Crystal record: Hf2Ni2GaBi (I-42d)

The starting structure is a calculated one from the Open Quantum Materials Database.

How was it computed?
The geometry is from r2SCAN (our DFT code, 500 eV cutoff) under symmetry constraints. Single-point runs followed with the hybrid HSE06 (VASP). Values from PBEsol (our DFT code) and the machine-learned potential PET-OMat-S follow a separate relaxation.

Computing times, on virtual CPUs of a shared AMD EPYC server
Method | k-points | One run
r2SCAN (our DFT code) | 4×4×4 | 65 s on 1 CPU
r2SCAN (VASP) | 4×4×4 | not given
PBEsol (our DFT code) | 4×4×4 | 42 s on 1 CPU
r2SCAN+rVV10 (our DFT code) | 4×4×4 | 46 s on 1 CPU
r2SCAN-L (VASP) | 4×4×4 | not given
HSE03 (VASP) | 3×3×3 | not given
HSE06 (VASP) | 3×3×3 | not given
PET-OMat-S | n/a | under 1 s on 1 CPU
One run is the wall time to compute the 12-atom cell from scratch, at fixed geometry with those k-points, plus any analysis of its bands, orbitals and charges, which differs between methods. Semilocal runs correct the energies, forces and stresses of HSE03 (VASP) and HSE06 (VASP) for a coarse k-mesh, and a single run's time leaves them out.

The properties listed below are for a state with no moment on Ni. Spin-orbit coupling is left out of the properties listed below, though the crystal holds Bi. The HSE06 k-mesh is coarse, which can put its gap about 0.1 eV off.

Where are the atoms?
data_Hf2Ni2GaBi
_symmetry_space_group_name_H-M 'I-42d'
_symmetry_Int_Tables_number 122
_cell_length_a 6.04
_cell_length_b 6.04
_cell_length_c 12.024
_cell_angle_alpha 90
_cell_angle_beta 90
_cell_angle_gamma 90
loop_
_atom_site_label
_atom_site_fract_x
_atom_site_fract_y
_atom_site_fract_z
Ni1 0.2415 0.25 0.125
Ga1 0 0 0
Hf1 0 0 0.2408
Bi1 0 0 0.5

What is known of its stability?
At 0 K, PBEsol finds no imaginary vibration at the zone centre.

What does the calculation predict?
Property | r2SCAN | HSE06 | PBEsol | PET-OMat-S
Band gap (eV) | 0.47 | 0.44 | 0.38 | n/a
Formation energy (eV/atom) | −0.538 | n/a | −0.516 | −0.470
Volume per atom (Å³) | 18.28 | n/a | 17.98 | 18.61
Bulk modulus (GPa) | n/a | n/a | 134 | 123
Harmonic-mean electron mass (m_e) | 0.560 | 0.394 | 0.524 | n/a
Harmonic-mean hole mass (m_e) | 0.49 | 0.53 | 0.54 | n/a
Shear modulus (GPa) | n/a | n/a | 76 | 71

In r2SCAN the gap is direct; the valence edge is mainly Hf d; the conduction edge is mainly Hf d and Ni d.